Relaxed structures: MnFe6Al5

The outermost plane of Al on both faces of a (010) film of MnFe6Al5 was replaced by Mg, Ga or Sn. The film has 24 atoms in its cell. They relaxed, at the in-plane lattice that an earlier step gave it.

A (010) film of MnFe6Al5, about 12 Å thick ({110} on the underlying cubic axes), spin-polarized, relaxed in PBEsol:
24
Lattice="5.6471 0 0 0 3.9994 0 0 0 22.9844" pbc="T T F"
Al 0 0 6.342
Al 2.824 0 6.281
Fe 1.409 2 6.604
Fe 4.238 2 6.604
Fe 1.378 0 8.407
Fe 4.269 0 8.407
Mn 0 2 8.542
Al 2.824 2 8.563
Al 0 0 10.467
Al 2.824 0 10.479
Fe 1.387 2 10.481
Fe 4.26 2 10.481
Fe 1.387 0 12.504
Fe 4.26 0 12.504
Al 0 2 12.517
Al 2.824 2 12.506
Mn 0 0 14.442
Al 2.824 0 14.421
Fe 1.378 2 14.577
Fe 4.269 2 14.577
Fe 1.409 0 16.381
Fe 4.238 0 16.381
Al 0 2 16.643
Al 2.824 2 16.704

A (010) film of MnFe6Al5, about 12 Å thick ({110} on the underlying cubic axes), with Mg for the outermost Al, spin-polarized, relaxed in PBEsol:
24
Lattice="5.6471 0 0 0 3.9994 0 0 0 23.4207" pbc="T T F"
Mg 0 0 5.617
Mg 2.824 0 6.18
Fe 1.153 2 6.938
Fe 4.494 2 6.938
Fe 1.247 0 8.436
Fe 4.4 0 8.436
Al 2.824 2 8.72
Mn 0 2 8.977
Al 2.824 0 10.622
Al 0 0 10.691
Fe 1.422 2 10.726
Fe 4.225 2 10.726
Fe 1.422 0 12.694
Fe 4.225 0 12.694
Al 0 2 12.73
Al 2.824 2 12.799
Mn 0 0 14.444
Al 2.824 0 14.7
Fe 1.247 2 14.985
Fe 4.4 2 14.985
Fe 1.153 0 16.482
Fe 4.494 0 16.482
Mg 2.824 2 17.241
Mg 0 2 17.804

A (010) film of MnFe6Al5, about 12 Å thick ({110} on the underlying cubic axes), with Ga for the outermost Al, spin-polarized, relaxed in PBEsol:
24
Lattice="5.6471 0 0 0 3.9994 0 0 0 23.4207" pbc="T T F"
Ga 2.824 0 6.445
Ga 0 0 6.527
Fe 1.422 2 6.805
Fe 4.225 2 6.805
Fe 1.381 0 8.618
Fe 4.266 0 8.618
Mn 0 2 8.761
Al 2.824 2 8.79
Al 0 0 10.688
Al 2.824 0 10.704
Fe 1.385 2 10.692
Fe 4.262 2 10.692
Fe 1.385 0 12.728
Fe 4.262 0 12.728
Al 0 2 12.732
Al 2.824 2 12.717
Al 2.824 0 14.631
Mn 0 0 14.66
Fe 1.381 2 14.803
Fe 4.266 2 14.803
Fe 1.422 0 16.615
Fe 4.225 0 16.615
Ga 0 2 16.894
Ga 2.824 2 16.976

A (010) film of MnFe6Al5, about 12 Å thick ({110} on the underlying cubic axes), with Sn for the outermost Al, spin-polarized, relaxed in PBEsol:
24
Lattice="5.6471 0 0 0 3.9994 0 0 0 23.4207" pbc="T T F"
Sn 2.824 0 5.714
Sn 0 0 6.396
Fe 1.586 2 6.856
Fe 4.061 2 6.856
Fe 1.444 0 8.576
Fe 4.203 0 8.576
Mn 0 2 8.743
Al 2.824 2 8.868
Al 0 0 10.646
Al 2.824 0 10.717
Fe 1.364 2 10.708
Fe 4.283 2 10.708
Fe 1.364 0 12.713
Fe 4.283 0 12.713
Al 2.824 2 12.703
Al 0 2 12.775
Al 2.824 0 14.552
Mn 0 0 14.677
Fe 1.444 2 14.844
Fe 4.203 2 14.844
Fe 1.586 0 16.564
Fe 4.061 0 16.564
Sn 0 2 17.025
Sn 2.824 2 17.706
